Computed properties of CsCuH2O2 (C2)

This crystal was derived from KLiH2O2 (C2; itself made from LiOH by substitution) by replacing Li by Cu, then replacing K by Cs.

Method
PBEsol: plane-wave DFT (our DFT code), gave the structure
HSE06: hybrid DFT (our DFT code), at the PBEsol geometry
PBE+U+D3(BJ): local-orbital DFT (SIESTA; U = 5.5 eV on Cu 3d), at the PBEsol geometry

Computing times, on virtual CPUs of a shared Intel Xeon (Granite Rapids) server
Method | k-points | One run
PBEsol (our DFT code) | 6×6×7 | 46 s on 1 CPU
PBE+U+D3(BJ) (SIESTA) | 6×6×7 | not given
r2SCAN (our DFT code) | 6×6×7 | 3.9 min on 1 CPU
HSE06 (our DFT code) | 3×3×4 | 2 min on 1 CPU
One run is the wall time to compute the 6-atom cell from scratch, at fixed geometry with those k-points, plus any analysis of its bands, orbitals and charges, which differs between methods.

A machine-learned potential finds that this structure, once disturbed, distorts and gains at least 53 meV per atom.

Structure
The crystal is monoclinic (C2). Its primitive cell in POSCAR format:
CsCuH2O2
1.0
3.804 -3.2532 0.7055
3.804 3.2532 0.7055
0.6912 0 4.4325
H Cu O Cs
2 1 2 1
Direct
0.1814 0.2409 0.0611
0.7591 0.8186 0.9389
0.845 0.155 0.5
0.0587 0.3703 0.1781
0.6297 0.9413 0.8219
0.3484 0.6516 0.5

Properties
Band gap (eV): PBEsol gives 2.34, HSE06 gives 4.12, PBE+U+D3(BJ) gives 2.77
Formation energy (eV/atom): PBEsol gives −0.980
Volume per atom (Å³): PBEsol gives 17.76
Harmonic-mean electron mass (m_e): PBEsol gives 0.677, PBE+U+D3(BJ) gives 0.634
Highest TO phonon at Γ (cm⁻¹): PBEsol gives 3588

In PBEsol the gap is indirect; the valence edge is mainly Cu d and O p.

Stability
At 0 K, PBEsol finds it unstable, with imaginary vibration at the zone centre (down to 125i cm⁻¹).